Relaxed structures: CB4Cl6O

In CB4Cl6O at 1 GPa, every B atom was replaced by Al, Ga or In. Each began in the structure of CB4Cl6O, and the atoms and the lattice relaxed at 1 GPa within its symmetry.

CB4Cl6O (R3m), at 1 GPa, relaxed in r2SCAN+D3(BJ):
{"group": "R3m", "cell": {"a": 10.611, "c": 7.273}, "sites": [["B", "3a", 0, 0, 0.3023], ["B", "9b", 0.0882, 0.1765, 0.2328], ["C", "3a", 0, 0, 0.5079], ["Cl", "9b", 0.0137, 0.5069, 0.0587], ["Cl", "9b", 0.1105, 0.5553, 0.6667], ["O", "3a", 0, 0, 0.663]]}

CB4Cl6O (R3m), at 1 GPa, relaxed in r2SCAN+D3(BJ)-ATM:
{"group": "R3m", "cell": {"a": 10.632, "c": 7.286}, "sites": [["B", "3a", 0, 0, 0.3024], ["B", "9b", 0.0881, 0.1762, 0.2329], ["C", "3a", 0, 0, 0.5076], ["Cl", "9b", 0.0142, 0.5071, 0.0584], ["Cl", "9b", 0.111, 0.5555, 0.6672], ["O", "3a", 0, 0, 0.6624]]}

CAl4Cl6O (R3m), at 1 GPa, relaxed in r2SCAN+D3(BJ):
{"group": "R3m", "cell": {"a": 12.193, "c": 6.848}, "sites": [["Al", "3a", 0, 0, 0.2321], ["Al", "9b", 0.0961, 0.548, 0.8905], ["C", "3a", 0, 0, 0.5248], ["Cl", "9b", 0.169, 0.3381, 0.9505], ["Cl", "9b", 0.1824, 0.3647, 0.4592], ["O", "3a", 0, 0, 0.6902]]}

CAl4Cl6O (R3m), at 1 GPa, relaxed in r2SCAN+D3(BJ)-ATM:
{"group": "R3m", "cell": {"a": 12.21, "c": 6.858}, "sites": [["Al", "3a", 0, 0, 0.2324], ["Al", "9b", 0.0962, 0.5481, 0.8905], ["C", "3a", 0, 0, 0.5248], ["Cl", "9b", 0.1689, 0.3378, 0.9508], ["Cl", "9b", 0.1822, 0.3643, 0.4589], ["O", "3a", 0, 0, 0.6899]]}

CGa4Cl6O (R3m), at 1 GPa, relaxed in r2SCAN+D3(BJ):
{"group": "R3m", "cell": {"a": 12.028, "c": 6.868}, "sites": [["C", "3a", 0, 0, 0.5473], ["Cl", "9b", 0.1686, 0.3372, 0.943], ["Cl", "9b", 0.1818, 0.3637, 0.4543], ["Ga", "3a", 0, 0, 0.2417], ["Ga", "9b", 0.1042, 0.5521, 0.8853], ["O", "3a", 0, 0, 0.7107]]}

CGa4Cl6O (R3m), at 1 GPa, relaxed in rVV10:
{"group": "R3m", "cell": {"a": 12.104, "c": 6.879}, "sites": [["C", "3a", 0, 0, 0.556], ["Cl", "9b", 0.1695, 0.339, 0.9357], ["Cl", "9b", 0.1847, 0.3695, 0.4559], ["Ga", "3a", 0, 0, 0.2398], ["Ga", "9b", 0.1016, 0.5508, 0.8855], ["O", "3a", 0, 0, 0.7205]]}

CGa4Cl6O (R3m), at 1 GPa, relaxed in r2SCAN+D3(BJ)-ATM:
{"group": "R3m", "cell": {"a": 12.043, "c": 6.88}, "sites": [["C", "3a", 0, 0, 0.5468], ["Cl", "9b", 0.1685, 0.337, 0.9436], ["Cl", "9b", 0.1816, 0.3632, 0.4542], ["Ga", "3a", 0, 0, 0.2417], ["Ga", "9b", 0.1043, 0.5521, 0.8853], ["O", "3a", 0, 0, 0.7099]]}

CIn4Cl6O (R3m), at 1 GPa, relaxed in r2SCAN+D3(BJ):
{"group": "R3m", "cell": {"a": 12.907, "c": 6.626}, "sites": [["C", "3a", 0, 0, 0.6869], ["Cl", "9b", 0.1677, 0.3355, 0.8858], ["Cl", "9b", 0.2072, 0.4145, 0.3958], ["In", "3a", 0, 0, 0.3298], ["In", "9b", 0.0993, 0.5497, 0.8765], ["O", "3a", 0, 0, 0.857]]}

CIn4Cl6O (R3m), at 1 GPa, relaxed in rVV10:
{"group": "R3m", "cell": {"a": 12.861, "c": 6.6}, "sites": [["C", "3a", 0, 0, 0.7263], ["Cl", "9b", 0.1684, 0.3368, 0.868], ["Cl", "9b", 0.2121, 0.4241, 0.3803], ["In", "3a", 0, 0, 0.3663], ["In", "9b", 0.1, 0.55, 0.8701], ["O", "3a", 0, 0, 0.8996]]}

CIn4Cl6O (R3m), at 1 GPa, relaxed in r2SCAN+D3(BJ)-ATM:
{"group": "R3m", "cell": {"a": 12.931, "c": 6.644}, "sites": [["C", "3a", 0, 0, 0.683], ["Cl", "9b", 0.1679, 0.3358, 0.8875], ["Cl", "9b", 0.2068, 0.4135, 0.3977], ["In", "3a", 0, 0, 0.3261], ["In", "9b", 0.0991, 0.5496, 0.8769], ["O", "3a", 0, 0, 0.8525]]}
